Relaxed structures: V6CrOsRu4

In V6CrOsRu4, every V atom was replaced by Ti, Nb, Hf or Ta. Each began in the structure of V6CrOsRu4, and the atoms and the lattice relaxed within its symmetry.

V6CrOsRu4 (Immm), relaxed in PBEsol:
{"group": "Immm", "cell": {"a": 4.17, "b": 5.925, "c": 12.569}, "sites": [["Cr", "2b", 0, 0.5, 0.5], ["Os", "2c", 0, 0, 0.5], ["Ru", "4i", 0, 0, 0.1714], ["Ru", "4j", 0, 0.5, 0.1672], ["V", "4g", 0, 0.2386, 0], ["V", "8l", 0, 0.2578, 0.3395]]}

Ti6CrOsRu4 (Immm), spin-polarized, relaxed in r2SCAN (doubtful):
{"group": "Immm", "cell": {"a": 4.342, "b": 6.133, "c": 13.031}, "sites": [["Cr", "2b", 0, 0.5, 0.5], ["Os", "2c", 0, 0, 0.5], ["Ru", "4i", 0, 0, 0.1653], ["Ru", "4j", 0, 0.5, 0.167], ["Ti", "4g", 0, 0.2502, 0], ["Ti", "8l", 0, 0.2497, 0.3326]]}

Ti6CrOsRu4 (Immm), spin-polarized, relaxed in HSE06 (doubtful):
{"group": "Immm", "cell": {"a": 4.339, "b": 6.143, "c": 13.013}, "sites": [["Cr", "2b", 0, 0.5, 0.5], ["Os", "2c", 0, 0, 0.5], ["Ru", "4i", 0, 0, 0.1648], ["Ru", "4j", 0, 0.5, 0.1672], ["Ti", "4g", 0, 0.2552, 0], ["Ti", "8l", 0, 0.2469, 0.3311]]}

Nb6CrOsRu4 (Immm), relaxed in r2SCAN:
{"group": "Immm", "cell": {"a": 4.42, "b": 6.327, "c": 13.389}, "sites": [["Cr", "2b", 0, 0.5, 0.5], ["Nb", "4g", 0, 0.2393, 0], ["Nb", "8l", 0, 0.2569, 0.3391], ["Os", "2c", 0, 0, 0.5], ["Ru", "4i", 0, 0, 0.1755], ["Ru", "4j", 0, 0.5, 0.1669]]}

Nb6CrOsRu4 (Immm), relaxed in HSE06:
{"group": "Immm", "cell": {"a": 4.407, "b": 6.282, "c": 13.339}, "sites": [["Cr", "2b", 0, 0.5, 0.5], ["Nb", "4g", 0, 0.2375, 0], ["Nb", "8l", 0, 0.257, 0.3395], ["Os", "2c", 0, 0, 0.5], ["Ru", "4i", 0, 0, 0.1749], ["Ru", "4j", 0, 0.5, 0.1673]]}

Hf6CrOsRu4 (Immm), spin-polarized, relaxed in r2SCAN (doubtful):
{"group": "Immm", "cell": {"a": 4.589, "b": 6.436, "c": 13.757}, "sites": [["Cr", "2b", 0, 0.5, 0.5], ["Hf", "4g", 0, 0.2494, 0], ["Hf", "8l", 0, 0.2498, 0.3324], ["Os", "2c", 0, 0, 0.5], ["Ru", "4i", 0, 0, 0.1658], ["Ru", "4j", 0, 0.5, 0.1669]]}

Hf6CrOsRu4 (Immm), spin-polarized, relaxed in HSE06 (doubtful):
{"group": "Immm", "cell": {"a": 4.602, "b": 6.431, "c": 13.788}, "sites": [["Cr", "2b", 0, 0.5, 0.5], ["Hf", "4g", 0, 0.2498, 0], ["Hf", "8l", 0, 0.25, 0.3318], ["Os", "2c", 0, 0, 0.5], ["Ru", "4i", 0, 0, 0.1663], ["Ru", "4j", 0, 0.5, 0.1667]]}

Ta6CrOsRu4 (Immm), relaxed in HSE06:
{"group": "Immm", "cell": {"a": 4.401, "b": 6.326, "c": 13.297}, "sites": [["Cr", "2b", 0, 0.5, 0.5], ["Os", "2c", 0, 0, 0.5], ["Ru", "4i", 0, 0, 0.1745], ["Ru", "4j", 0, 0.5, 0.1658], ["Ta", "4g", 0, 0.2384, 0], ["Ta", "8l", 0, 0.2573, 0.3384]]}

Ta6CrOsRu4 (Immm), held on the lattice of V6CrOsRu4, relaxed in PBEsol:
{"group": "Immm", "cell": {"a": 4.17, "b": 5.925, "c": 12.569}, "sites": [["Cr", "2b", 0, 0.5, 0.5], ["Os", "2c", 0, 0, 0.5], ["Ru", "4i", 0, 0, 0.1754], ["Ru", "4j", 0, 0.5, 0.166], ["Ta", "4g", 0, 0.2362, 0], ["Ta", "8l", 0, 0.2582, 0.3386]]}

Ta6CrOsRu4 (Immm), held on the lattice of V6CrOsRu4, relaxed in r2SCAN:
{"group": "Immm", "cell": {"a": 4.192, "b": 5.955, "c": 12.646}, "sites": [["Cr", "2b", 0, 0.5, 0.5], ["Os", "2c", 0, 0, 0.5], ["Ru", "4i", 0, 0, 0.1744], ["Ru", "4j", 0, 0.5, 0.1662], ["Ta", "4g", 0, 0.237, 0], ["Ta", "8l", 0, 0.2575, 0.3383]]}

Ta6CrOsRu4 (Immm), held on the lattice of V6CrOsRu4, relaxed in HSE06:
{"group": "Immm", "cell": {"a": 4.154, "b": 5.933, "c": 12.599}, "sites": [["Cr", "2b", 0, 0.5, 0.5], ["Os", "2c", 0, 0, 0.5], ["Ru", "4i", 0, 0, 0.1743], ["Ru", "4j", 0, 0.5, 0.1661], ["Ta", "4g", 0, 0.2359, 0], ["Ta", "8l", 0, 0.2577, 0.3384]]}
